Relaxed structures: Os2FeSn

In Os2FeSn, every Os atom was replaced by Co or Rh. Each began in the structure of Os2FeSn, and the atoms and the lattice relaxed within its symmetry.

Rh2FeSn (Fm-3m), spin-polarized, unstable to distortion according to a learned potential, relaxed in PBEsol (Quantum ESPRESSO):
{"group": "Fm-3m", "cell": {"a": 6.17}, "sites": [["Fe", "4a", 0, 0, 0], ["Rh", "8c", 0.25, 0.25, 0.25], ["Sn", "4b", 0, 0, 0.5]]}

Co2FeSn (Fm-3m), held on the lattice of Os2FeSn, spin-polarized, relaxed in PBEsol (Quantum ESPRESSO):
{"group": "Fm-3m", "cell": {"a": 6.184}, "sites": [["Co", "8c", 0.25, 0.25, 0.25], ["Fe", "4a", 0, 0, 0], ["Sn", "4b", 0, 0, 0.5]]}
